Crystal record: Ti2Si3C3Sn2 (R3m)

Ti2Si3C3Sn2 was built from Ge2Si3C3Sn2 (R3m; itself made from SiC by substitution) by replacing Ge by Ti.

We optimised the atoms and lattice with plane-wave LDA, keeping the symmetry. For comparison we relaxed it with the machine-learned potential MACE-MPA-0.

Computing times, on virtual CPUs of a shared Intel Xeon (Granite Rapids) server
Method | k-points | One run
LDA | 11×11×11 | 2.2 min on 2 CPUs
MACE-MPA-0 | n/a | under 1 s on 1 CPU
One run is the wall time to compute the 10-atom cell from scratch, at fixed geometry with those k-points, plus any analysis of its bands, orbitals and charges, which differs between methods.

A machine-learned potential finds that this structure, once disturbed, distorts and gains at least 193 meV per atom. The density of states is a broadened average over interpolated bands, and can be 20% or more from the value at the Fermi level itself. The formation energy's elemental references include diamond-cubic C.

The crystal is trigonal (R3m). Its primitive cell in JSON:
{"lattice_angstrom": [[-3.1291, 0.0, 0.0], [1.5645, -2.7098, 0.0], [1.5645, 0.9033, 17.6215]], "species": ["C", "C", "C", "Si", "Si", "Si", "Ti", "Ti", "Sn", "Sn"], "fractional": [[0.7707, 0.3853, 0.156], [0.2263, 0.6131, 0.8394], [0.9851, 0.9925, 0.9776], [0.128, 0.064, 0.1921], [0.1559, 0.578, 0.7339], [0.9162, 0.9581, 0.8742], [0.2279, 0.1139, 0.3418], [0.7524, 0.8762, 0.6286], [0.6887, 0.3444, 0.0331], [0.6488, 0.8244, 0.4732]]}

At 0 K, MACE-MPA-0 finds it unstable, with imaginary vibration at the zone centre (down to 65i cm⁻¹). In LDA it is unstable against its elements.

Formation energy (eV/atom): LDA gives 0.295, MACE-MPA-0 gives 0.235
Volume per atom (Å³): LDA gives 14.94, MACE-MPA-0 gives 15.63
Density of states at E_F (states/eV per atom): LDA gives 0.47

It has no band gap in LDA, and the states at the Fermi level are mainly Ti d.